Relaxed structures: Rb2Li2ThO4

In Rb2Li2ThO4, every Rb atom was replaced by K or Cs. Each began in the structure of Rb2Li2ThO4, and the atoms and the lattice relaxed within its symmetry.

Rb2Li2ThO4 (C2/m), relaxed in LDA (VASP):
{"group": "C2/m", "cell": {"a": 12.487, "b": 3.621, "c": 8.72, "beta": 132.49}, "sites": [["Li", "4i", 0.1683, 0.5, 0.3831], ["O", "4i", 0.0516, 0.5, 0.8894], ["O", "4i", 0.2201, 0, 0.3274], ["Rb", "4i", 0.1478, 0, 0.7453], ["Th", "2a", 0, 0, 0]]}

Rb2Li2ThO4 (C2/m), relaxed in r2SCAN0 (our DFT code):
{"group": "C2/m", "cell": {"a": 12.955, "b": 3.649, "c": 8.624, "beta": 131.54}, "sites": [["Li", "4i", 0.1695, 0.5, 0.3871], ["O", "4i", 0.0459, 0.5, 0.8799], ["O", "4i", 0.213, 0, 0.3205], ["Rb", "4i", 0.1556, 0, 0.7481], ["Th", "2a", 0, 0, 0]]}

Rb2Li2ThO4 (C2/m), relaxed in HSE06 (our DFT code):
{"group": "C2/m", "cell": {"a": 13.046, "b": 3.66, "c": 8.635, "beta": 131.39}, "sites": [["Li", "4i", 0.1693, 0.5, 0.9517], ["O", "4i", 0.045, 0.5, 0.2104], ["O", "4i", 0.2119, 0, 0.1046], ["Rb", "4i", 0.1574, 0, 0.5666], ["Th", "2a", 0, 0, 0]]}

K2Li2ThO4 (C2/m), relaxed in r2SCAN0 (our DFT code):
{"group": "C2/m", "cell": {"a": 12.175, "b": 3.616, "c": 8.654, "beta": 131.82}, "sites": [["K", "4i", 0.1489, 0, 0.7486], ["Li", "4i", 0.1687, 0.5, 0.3854], ["O", "4i", 0.0537, 0.5, 0.8862], ["O", "4i", 0.2238, 0, 0.3268], ["Th", "2a", 0, 0, 0]]}

K2Li2ThO4 (C2/m), relaxed in HSE06 (our DFT code):
{"group": "C2/m", "cell": {"a": 12.385, "b": 3.624, "c": 8.558, "beta": 131.01}, "sites": [["K", "4i", 0.1557, 0, 0.7521], ["Li", "4i", 0.1679, 0.5, 0.3864], ["O", "4i", 0.0508, 0.5, 0.8814], ["O", "4i", 0.2191, 0, 0.3219], ["Th", "2a", 0, 0, 0]]}

Cs2Li2ThO4 (C2/m), relaxed in PBEsol (our DFT code):
{"group": "C2/m", "cell": {"a": 12.883, "b": 3.653, "c": 6.944, "beta": 110.48}, "sites": [["Cs", "4i", 0.1462, 0, 0.5841], ["Li", "4i", 0.1834, 0.5, 0.9805], ["O", "4i", 0.021, 0.5, 0.804], ["O", "4i", 0.19, 0, 0.1128], ["Th", "2a", 0, 0, 0]]}

Cs2Li2ThO4 (C2/m), relaxed in LDA (VASP):
{"group": "C2/m", "cell": {"a": 12.757, "b": 3.62, "c": 6.791, "beta": 110.13}, "sites": [["Cs", "4i", 0.1458, 0, 0.5799], ["Li", "4i", 0.1842, 0.5, 0.981], ["O", "4i", 0.0229, 0.5, 0.8014], ["O", "4i", 0.1908, 0, 0.1143], ["Th", "2a", 0, 0, 0]]}

Cs2Li2ThO4 (C2/m), relaxed in r2SCAN0 (our DFT code):
{"group": "C2/m", "cell": {"a": 12.907, "b": 3.66, "c": 7.035, "beta": 110.59}, "sites": [["Cs", "4i", 0.1469, 0, 0.5865], ["Li", "4i", 0.1842, 0.5, 0.9796], ["O", "4i", 0.0208, 0.5, 0.8055], ["O", "4i", 0.19, 0, 0.1093], ["Th", "2a", 0, 0, 0]]}

Cs2Li2ThO4 (C2/m), relaxed in HSE06 (our DFT code):
{"group": "C2/m", "cell": {"a": 12.936, "b": 3.67, "c": 7.143, "beta": 110.86}, "sites": [["Cs", "4i", 0.1478, 0, 0.5919], ["Li", "4i", 0.1837, 0.5, 0.9792], ["O", "4i", 0.0201, 0.5, 0.8083], ["O", "4i", 0.1902, 0, 0.1087], ["Th", "2a", 0, 0, 0]]}

Cs2Li2ThO4 (C2/m), held on the lattice of Rb2Li2ThO4, relaxed in r2SCAN (our DFT code):
{"group": "C2/m", "cell": {"a": 12.978, "b": 3.669, "c": 8.702, "beta": 131.77}, "sites": [["Cs", "4i", 0.1531, 0, 0.7469], ["Li", "4i", 0.1675, 0.5, 0.3843], ["O", "4i", 0.0445, 0.5, 0.8832], ["O", "4i", 0.2097, 0, 0.324], ["Th", "2a", 0, 0, 0]]}

Cs2Li2ThO4 (C2/m), held on the lattice of Rb2Li2ThO4, relaxed in PBEsol (our DFT code):
{"group": "C2/m", "cell": {"a": 12.851, "b": 3.652, "c": 8.665, "beta": 131.63}, "sites": [["Cs", "4i", 0.1528, 0, 0.7464], ["Li", "4i", 0.1664, 0.5, 0.383], ["O", "4i", 0.0468, 0.5, 0.8867], ["O", "4i", 0.2102, 0, 0.3235], ["Th", "2a", 0, 0, 0]]}

Cs2Li2ThO4 (C2/m), held on the lattice of Rb2Li2ThO4, relaxed in LDA (VASP):
{"group": "C2/m", "cell": {"a": 12.495, "b": 3.621, "c": 8.708, "beta": 132.41}, "sites": [["Cs", "4i", 0.1469, 0, 0.7469], ["Li", "4i", 0.1679, 0.5, 0.382], ["O", "4i", 0.0483, 0.5, 0.89], ["O", "4i", 0.2158, 0, 0.3294], ["Th", "2a", 0, 0, 0]]}

Cs2Li2ThO4 (C2/m), held on the lattice of Rb2Li2ThO4, relaxed in r2SCAN0 (our DFT code):
{"group": "C2/m", "cell": {"a": 12.955, "b": 3.649, "c": 8.624, "beta": 131.54}, "sites": [["Cs", "4i", 0.1538, 0, 0.7464], ["Li", "4i", 0.1682, 0.5, 0.3855], ["O", "4i", 0.044, 0.5, 0.8817], ["O", "4i", 0.2089, 0, 0.3233], ["Th", "2a", 0, 0, 0]]}

Cs2Li2ThO4 (C2/m), held on the lattice of Rb2Li2ThO4, relaxed in HSE06 (our DFT code):
{"group": "C2/m", "cell": {"a": 13.045, "b": 3.66, "c": 8.635, "beta": 131.39}, "sites": [["Cs", "4i", 0.155, 0, 0.5644], ["Li", "4i", 0.168, 0.5, 0.9507], ["O", "4i", 0.044, 0.5, 0.2059], ["O", "4i", 0.2079, 0, 0.094], ["Th", "2a", 0, 0, 0]]}
